Relaxed structures: MgLaNi2Bi2

In MgLaNi2Bi2, every La atom was replaced by Y or Nd. Each began in the structure of MgLaNi2Bi2, and the atoms and the lattice relaxed within its symmetry.

MgLaNi2Bi2 (P-3m1), relaxed in AM05 (VASP):
{"group": "P-3m1", "cell": {"a": 4.461, "c": 7.31}, "sites": [["Bi", "2d", "1/3", "2/3", 0.7299], ["La", "1a", 0, 0, 0], ["Mg", "1b", 0, 0, 0.5], ["Ni", "2d", "1/3", "2/3", 0.3492]]}

MgLaNi2Bi2 (P-3m1), relaxed in MS0 (VASP):
{"group": "P-3m1", "cell": {"a": 4.464, "c": 7.319}, "sites": [["Bi", "2d", "1/3", "2/3", 0.7243], ["La", "1a", 0, 0, 0], ["Mg", "1b", 0, 0, 0.5], ["Ni", "2d", "1/3", "2/3", 0.3422]]}

MgLaNi2Bi2 (P-3m1), relaxed in LDA (CP2K):
{"group": "P-3m1", "cell": {"a": 4.416, "c": 7.33}, "sites": [["Bi", "2d", "1/3", "2/3", 0.7302], ["La", "1a", 0, 0, 0], ["Mg", "1b", 0, 0, 0.5], ["Ni", "2d", "1/3", "2/3", 0.3546]]}

MgYNi2Bi2 (P-3m1), unstable to distortion according to a learned potential, relaxed in PBEsol (our DFT code):
{"group": "P-3m1", "cell": {"a": 4.441, "c": 6.909}, "sites": [["Bi", "2d", "1/3", "2/3", 0.7418], ["Mg", "1b", 0, 0, 0.5], ["Ni", "2d", "1/3", "2/3", 0.3301], ["Y", "1a", 0, 0, 0]]}

MgYNi2Bi2 (P-3m1), unstable to distortion according to a learned potential, relaxed in AM05 (VASP):
{"group": "P-3m1", "cell": {"a": 4.448, "c": 6.896}, "sites": [["Bi", "2d", "1/3", "2/3", 0.7423], ["Mg", "1b", 0, 0, 0.5], ["Ni", "2d", "1/3", "2/3", 0.3295], ["Y", "1a", 0, 0, 0]]}

MgYNi2Bi2 (P-3m1), unstable to distortion according to a learned potential, relaxed in MS0 (VASP):
{"group": "P-3m1", "cell": {"a": 4.442, "c": 6.951}, "sites": [["Bi", "2d", "1/3", "2/3", 0.7363], ["Mg", "1b", 0, 0, 0.5], ["Ni", "2d", "1/3", "2/3", 0.326], ["Y", "1a", 0, 0, 0]]}

MgYNi2Bi2 (P-3m1), unstable to distortion according to a learned potential, relaxed in HSE06 (our DFT code):
{"group": "P-3m1", "cell": {"a": 4.448, "c": 7.004}, "sites": [["Bi", "2d", "1/3", "2/3", 0.7401], ["Mg", "1b", 0, 0, 0.5], ["Ni", "2d", "1/3", "2/3", 0.3354], ["Y", "1a", 0, 0, 0]]}

MgYNi2Bi2 (P-3m1), unstable to distortion according to a learned potential, relaxed in LDA (CP2K):
{"group": "P-3m1", "cell": {"a": 4.389, "c": 6.898}, "sites": [["Bi", "2d", "1/3", "2/3", 0.7452], ["Mg", "1b", 0, 0, 0.5], ["Ni", "2d", "1/3", "2/3", 0.3357], ["Y", "1a", 0, 0, 0]]}
